Orthorhombic CuInNBr from first principles

This crystal was derived from CuGaNCl (I212121; itself made from CuGaSe2 by substitution) by replacing Cl by Br, then replacing Ga by In.

We optimised the atoms and lattice with plane-wave PBE in VASP, keeping the symmetry. For comparison we relaxed it with the machine-learned potential PET-MAD-S 1.6.

Computing times, on virtual CPUs of a shared server
Method | k-points | One run
PBE (VASP) | 10×10×10 | 4.5 min on 12 CPUs
revTPSS (VASP) | 10×10×10 | 17 min on 16 CPUs
PET-MAD-S 1.6 | n/a | under 1 s on 1 CPU
One run is the wall time to compute the 8-atom cell from scratch, at fixed geometry with those k-points, plus any analysis of its bands, orbitals and charges, which differs between methods.

The density of states is a broadened average over interpolated bands, and can be 20% or more from the value at the Fermi level itself. The orbitals' densities at the program's own Fermi level add up to more than the PBE density of states. Two such values in three are over 10% too low, and some by half. The formation energy's elemental references include the Br2 molecule.

Orthorhombic, I212121 (No. 24), with a = 5.148 Å, b = 5.177 Å, c = 12.643 Å
N 4b (1/4, 0.490, 0)
Br 4a (0.236, 0, 1/4)
Cu 4c (0, 1/4, 0.4742)
In 4c (0, 1/4, 0.9073)

At 0 K, PET-MAD-S 1.6 finds no imaginary vibration in a supercell of 64 atoms.

Formation energy (eV/atom): PBE gives −0.026, PET-MAD-S 1.6 gives −0.159
Volume per atom (Å³): PBE gives 21.06, PET-MAD-S 1.6 gives 20.08
Bulk modulus (GPa): PET-MAD-S 1.6 gives 63
Density of states at E_F (states/eV per atom): PBE gives 0.07

It has no band gap in PBE.